Relaxed structures: TiTaFeCo

Biaxial strain was applied to TiTaFeCo in the (001) plane. Positive strain is tensile. The atoms and the rest of the lattice relaxed, so that the only stress is the imposed one.

TiTaFeCo (F-43m), spin-polarized, relaxed in LDA (our DFT code):
{"group": "F-43m", "cell": {"a": 5.903}, "sites": [["Co", "4c", 0.25, 0.25, 0.25], ["Fe", "4d", 0.25, 0.25, 0.75], ["Ta", "4b", 0, 0, 0.5], ["Ti", "4a", 0, 0, 0]]}

TiTaFeCo (F-43m), spin-polarized, relaxed in mBEEF (VASP):
{"group": "F-43m", "cell": {"a": 6.01}, "sites": [["Co", "4c", 0.25, 0.25, 0.25], ["Fe", "4d", 0.25, 0.25, 0.75], ["Ta", "4b", 0, 0, 0.5], ["Ti", "4a", 0, 0, 0]]}

TiTaFeCo (F-43m), -1% biaxial strain in the (001) plane, spin-polarized, relaxed in PBEsol (VASP):
{"group": "I-4m2", "cell": {"a": 4.177, "c": 6.029}, "sites": [["Co", "2c", 0, 0.5, 0.25], ["Fe", "2d", 0, 0.5, 0.75], ["Ta", "2b", 0, 0, 0.5], ["Ti", "2a", 0, 0, 0]]}

TiTaFeCo (F-43m), -1% biaxial strain in the (001) plane, spin-polarized, relaxed in LDA (our DFT code) (doubtful):
{"group": "I-4m2", "cell": {"a": 4.132, "c": 5.994}, "sites": [["Co", "2c", 0, 0.5, 0.25], ["Fe", "2d", 0, 0.5, 0.75], ["Ta", "2b", 0, 0, 0.5], ["Ti", "2a", 0, 0, 0]]}

TiTaFeCo (F-43m), -1% biaxial strain in the (001) plane, spin-polarized, relaxed in r2SCAN (our DFT code):
{"group": "I-4m2", "cell": {"a": 4.233, "c": 6.099}, "sites": [["Co", "2c", 0, 0.5, 0.25], ["Fe", "2d", 0, 0.5, 0.75], ["Ta", "2b", 0, 0, 0.5], ["Ti", "2a", 0, 0, 0]]}

TiTaFeCo (F-43m), -1% biaxial strain in the (001) plane, spin-polarized, relaxed in mBEEF (VASP):
{"group": "I-4m2", "cell": {"a": 4.207, "c": 6.061}, "sites": [["Co", "2c", 0, 0.5, 0.25], ["Fe", "2d", 0, 0.5, 0.75], ["Ta", "2b", 0, 0, 0.5], ["Ti", "2a", 0, 0, 0]]}

TiTaFeCo (F-43m), -2% biaxial strain in the (001) plane, spin-polarized, relaxed in PBEsol (VASP):
{"group": "I-4m2", "cell": {"a": 4.135, "c": 6.101}, "sites": [["Co", "2c", 0, 0.5, 0.25], ["Fe", "2d", 0, 0.5, 0.75], ["Ta", "2b", 0, 0, 0.5], ["Ti", "2a", 0, 0, 0]]}

TiTaFeCo (F-43m), -2% biaxial strain in the (001) plane, spin-polarized, relaxed in LDA (our DFT code) (doubtful):
{"group": "I-4m2", "cell": {"a": 4.091, "c": 6.101}, "sites": [["Co", "2c", 0, 0.5, 0.25], ["Fe", "2d", 0, 0.5, 0.75], ["Ta", "2b", 0, 0, 0.5], ["Ti", "2a", 0, 0, 0]]}

TiTaFeCo (F-43m), -2% biaxial strain in the (001) plane, spin-polarized, relaxed in r2SCAN (our DFT code):
{"group": "I-4m2", "cell": {"a": 4.191, "c": 6.154}, "sites": [["Co", "2c", 0, 0.5, 0.25], ["Fe", "2d", 0, 0.5, 0.75], ["Ta", "2b", 0, 0, 0.5], ["Ti", "2a", 0, 0, 0]]}

TiTaFeCo (F-43m), -2% biaxial strain in the (001) plane, spin-polarized, relaxed in mBEEF (VASP):
{"group": "I-4m2", "cell": {"a": 4.165, "c": 6.117}, "sites": [["Co", "2c", 0, 0.5, 0.25], ["Fe", "2d", 0, 0.5, 0.75], ["Ta", "2b", 0, 0, 0.5], ["Ti", "2a", 0, 0, 0]]}

TiTaFeCo (F-43m), -3% biaxial strain in the (001) plane, spin-polarized, relaxed in PBEsol (VASP):
{"group": "I-4m2", "cell": {"a": 4.093, "c": 6.226}, "sites": [["Co", "2c", 0, 0.5, 0.25], ["Fe", "2d", 0, 0.5, 0.75], ["Ta", "2b", 0, 0, 0.5], ["Ti", "2a", 0, 0, 0]]}

TiTaFeCo (F-43m), -3% biaxial strain in the (001) plane, spin-polarized, relaxed in LDA (our DFT code):
{"group": "I-4m2", "cell": {"a": 4.049, "c": 6.199}, "sites": [["Co", "2c", 0, 0.5, 0.25], ["Fe", "2d", 0, 0.5, 0.75], ["Ta", "2b", 0, 0, 0.5], ["Ti", "2a", 0, 0, 0]]}

TiTaFeCo (F-43m), -3% biaxial strain in the (001) plane, spin-polarized, relaxed in r2SCAN (our DFT code) (doubtful):
{"group": "I-4m2", "cell": {"a": 4.148, "c": 6.212}, "sites": [["Co", "2c", 0, 0.5, 0.25], ["Fe", "2d", 0, 0.5, 0.75], ["Ta", "2b", 0, 0, 0.5], ["Ti", "2a", 0, 0, 0]]}

TiTaFeCo (F-43m), -3% biaxial strain in the (001) plane, spin-polarized, relaxed in mBEEF (VASP) (doubtful):
{"group": "I-4m2", "cell": {"a": 4.122, "c": 6.177}, "sites": [["Co", "2c", 0, 0.5, 0.25], ["Fe", "2d", 0, 0.5, 0.75], ["Ta", "2b", 0, 0, 0.5], ["Ti", "2a", 0, 0, 0]]}

TiTaFeCo (F-43m), -3% biaxial strain in the (001) plane, other dimensions held, spin-polarized, relaxed in PBEsol (VASP):
{"group": "I-4m2", "cell": {"a": 4.093, "c": 5.967}, "sites": [["Co", "2c", 0, 0.5, 0.25], ["Fe", "2d", 0, 0.5, 0.75], ["Ta", "2b", 0, 0, 0.5], ["Ti", "2a", 0, 0, 0]]}

TiTaFeCo (F-43m), -3% biaxial strain in the (001) plane, other dimensions held, spin-polarized, relaxed in LDA (our DFT code) (doubtful):
{"group": "I-4m2", "cell": {"a": 4.049, "c": 5.903}, "sites": [["Co", "2c", 0, 0.5, 0.25], ["Fe", "2d", 0, 0.5, 0.75], ["Ta", "2b", 0, 0, 0.5], ["Ti", "2a", 0, 0, 0]]}

TiTaFeCo (F-43m), -3% biaxial strain in the (001) plane, other dimensions held, spin-polarized, relaxed in r2SCAN (our DFT code):
{"group": "I-4m2", "cell": {"a": 4.148, "c": 6.048}, "sites": [["Co", "2c", 0, 0.5, 0.25], ["Fe", "2d", 0, 0.5, 0.75], ["Ta", "2b", 0, 0, 0.5], ["Ti", "2a", 0, 0, 0]]}

TiTaFeCo (F-43m), -3% biaxial strain in the (001) plane, other dimensions held, spin-polarized, relaxed in mBEEF (VASP):
{"group": "I-4m2", "cell": {"a": 4.122, "c": 6.01}, "sites": [["Co", "2c", 0, 0.5, 0.25], ["Fe", "2d", 0, 0.5, 0.75], ["Ta", "2b", 0, 0, 0.5], ["Ti", "2a", 0, 0, 0]]}
